Orthorhombic Mg3La3Sc3Cd2In from first principles

This crystal was derived from MgLaScIn (F-43m) by replacing 66.7% of the In by Cd in an ordered pattern.

The DFT code relaxed the cell in r2SCAN, with the DFT code's soft PAW datasets, plane waves to 500 eV, Gaussian smearing of 0.1 eV. A copy was also relaxed with PBEsol and the machine-learned potential MACE-MPA-0.

Computing times, on virtual CPUs of a shared Intel Xeon server
Method | k-points | One run
r2SCAN | 6×6×6 | 3.9 min on 4 CPUs
PBEsol | 6×6×6 | 3.4 min on 2 CPUs
MACE-MPA-0 | n/a | under 1 s on 1 CPU
One run is the wall time to compute the 12-atom cell from scratch, at fixed geometry with those k-points, plus any analysis of its bands, orbitals and charges, which differs between methods.

The density of states is a broadened average over interpolated bands, and can be 20% or more from the value at the Fermi level itself.

The crystal is orthorhombic (Imm2). Its primitive cell in extended XYZ format, in Å:
12
Lattice="-3.7661 0 -3.7661 0 -7.5342 0 -3.7672 3.7671 7.5333" pbc="T T T"
Mg -1.887 -1.872 -1.879
Mg -5.646 -1.872 1.88
Mg -1.883 -5.672 1.883
Sc -0.004 -3.767 0.004
Sc -3.762 -3.767 3.762
Sc -3.766 0.001 0
Cd -1.888 -5.661 -1.878
Cd -5.645 1.874 1.879
In -1.883 -1.868 1.883
La -7.514 -3.759 3.748
La -3.786 0.008 3.786
La -3.766 -3.782 0

Property | r2SCAN | PBEsol | MACE-MPA-0
Formation energy (eV/atom) | −0.248 | −0.206 | −0.212
Volume per atom (Å³) | 26.72 | 25.64 | 26.67
Bulk modulus (GPa) | n/a | n/a | 48
Density of states within 0.4 eV of E_F (states/eV per atom) | 0.91 | 1.00 | n/a

It has no band gap in r2SCAN, and the states at the Fermi level are mainly Sc d and La d.

At 0 K, r2SCAN finds no imaginary vibration at the zone centre.